Trigonal CaZnAsCl from first principles

The starting structure is a calculated one from the Alexandria database (agm005217089).

Method
We optimised the atoms and lattice with plane-wave HSE06+D3 in VASP, keeping the symmetry. For comparison we relaxed it with r2SCAN+D3(BJ) (our DFT code) and the machine-learned potential PET-OMAD-S+D3(BJ).

Computing times, on virtual CPUs of a shared AMD EPYC server
Method | k-points | One run
HSE06+D3 (VASP) | 4×4×4 | not given
r2SCAN+D3(BJ) (our DFT code) | 7×7×7 | 65 s on 1 CPU
MVS (VASP) | 7×7×7 | not given
r2SCAN+D4 (VASP) | 7×7×7 | not given
HSEsol (our DFT code) | 4×4×4 | 48 s on 2 CPUs
PET-OMAD-S+D3(BJ) | n/a | under 1 s on 1 CPU
One run is the wall time to compute the 8-atom cell from scratch, at fixed geometry with those k-points, plus any analysis of its bands, orbitals and charges, which differs between methods. Semilocal runs correct the energies, forces and stresses of HSE06+D3 (VASP) and HSEsol (our DFT code) for a coarse k-mesh, and a single run's time leaves them out.

HSE06+D3 (VASP): In tests on layered crystals, this functional mostly had a layer's own lattice within 1%, but put the layers 2 to 3% too far apart. The HSE06+D3 k-mesh is coarse, which can put its gap about 0.05 eV off.

Properties
Property | Method and value
Band gap (eV) | HSE06+D3 gives 1.80, r2SCAN+D3(BJ) gives 1.36
Formation energy (eV/atom) | r2SCAN+D3(BJ) gives −1.543, PET-OMAD-S+D3(BJ) gives −1.350
Volume per atom (Å³) | HSE06+D3 gives 23.53, r2SCAN+D3(BJ) gives 22.92, PET-OMAD-S+D3(BJ) gives 21.56
Bulk modulus (GPa) | PET-OMAD-S+D3(BJ) gives 42
Harmonic-mean electron mass (m_e) | HSE06+D3 gives 0.173, r2SCAN+D3(BJ) gives 0.167

In HSE06+D3 the valence edge is mainly As p; the conduction edge is mainly Zn s and As s. MVS in the program VASP disagrees on the harmonic-mean electron mass, giving 0.378 m_e. rVV10 in our DFT code disagrees on the band gap, giving 0.66 eV. r2SCAN+D4 in our DFT code has no result, as its dispersion term jumps near this geometry.

Stability
At 0 K, rVV10 in our DFT code finds no imaginary vibration at the zone centre.

Structure
{"space_group": "R-3m (No. 166, hexagonal axes)", "abc_angstrom": [4.133, 4.133, 38.169], "angles": [90, 90, 120], "sites": [["Cl", "6c", 0, 0, 0.2057], ["Ca", "6c", 0, 0, 0.0922], ["Zn", "6c", 0, 0, 0.3097], ["As", "6c", 0, 0, 0.3776]]}